Relaxed structures: B2NP

In B2NP, every P atom was replaced by As or Sb. Each began in the structure of B2NP, and the atoms and the lattice relaxed within its symmetry.

B2NSb (R3m), unstable to distortion according to a learned potential, relaxed in PBEsol (Quantum ESPRESSO):
{"group": "R3m", "cell": {"a": 3.195, "c": 16.034}, "sites": [["B", "3a", 0, 0, 0.5179], ["B", "3a", 0, 0, 0.9752], ["N", "3a", 0, 0, 0.8801], ["Sb", "3a", 0, 0, 0.3767]]}
